Computed properties of NbZnIn2 (P4/mmm)

NbZnIn2 was modelled from NbCuIn2 (P4/mmm) by replacing Cu by Zn.

r2SCAN: meta-GGA DFT, gave the structure
HSE06: hybrid DFT, relaxed for itself

Computing times, on virtual CPUs of a shared AMD EPYC server
Method | k-points | One run
r2SCAN | 9×9×9 | 26 s on 1 CPU
r2SCAN+SOC | 9×9×9 | 40 s on 1 CPU
HSE06 | 7×7×7 | 39 s on 2 CPUs
PBEsol+DMFT (w2dynamics) | 12×12×12 | not given
One run is the wall time to compute the 4-atom cell from scratch, at fixed geometry with those k-points, plus any analysis of its bands, orbitals and charges, which differs between methods. DMFT's k-points and times are for primitive cells, which can have fewer atoms, and one run covers its bands and all the iterations of its loop.

The plasma energy is the unscreened one, from the bands' slopes on the Fermi surface, which was sampled on a fine grid of its own, and not on the k-mesh. It is not the plasmon's energy, which is shifted by transitions between bands. Among metals that have been measured, Drude fits to optical data mostly come within 10% of such values for simple and noble metals. They are up to about 40% lower for transition metals and their compounds, and lower still for strongly correlated ones. The mean over directions is a root mean square. The resistivity is only the part that phonons cause in a perfect, ordered crystal, by the Boltzmann equation with harmonic phonons and no thermal expansion. In tests, half of 74 compounds measured 1.1 to 2 times r2SCAN's value, or 1.2 to 2.1 times PBEsol's, in part from their defects. A quarter measured more, carbides often several times as much, and a few about a third less than was computed. The mean over directions is the inverse of the mean conductivity, and is near a polycrystal's value. HSE06 tends to make a metal's bands too wide and its moments too large, so a GGA is often nearer to measurement.

Formation energy (eV/atom): r2SCAN gives 0.025, HSE06 gives 0.031
Volume per atom (Å³): r2SCAN gives 18.77, HSE06 gives 18.84
Resistivity from phonons at 300 K (mean over directions), in μΩ cm: r2SCAN gives 39.9
Drude plasma energy (mean over directions), in eV: r2SCAN gives 4.93

It has no band gap in r2SCAN, and the states at the Fermi level are mainly Nb d. It has none in HSE06 either. Dynamical mean-field theory (PBEsol+DMFT in w2dynamics; U = 3 eV and J = 0.48 eV on Nb d) describes the paramagnet at 600 K. Such results depend on U and J. The paramagnet is a Fermi liquid. It has a mass enhancement of 1.2 and no large unscreened d moment.

At 0 K, r2SCAN finds no imaginary vibration in a supercell of 108 atoms. In r2SCAN it is unstable against its elements.

The crystal is tetragonal (P4/mmm). Its primitive cell in extended XYZ format, in Å:
4
Lattice="4.2455 0 0 0 4.2455 0 0 0 4.166" pbc="T T T"
Zn 2.123 2.123 0
Nb 0 0 0
In 0 2.123 2.083
In 2.123 0 2.083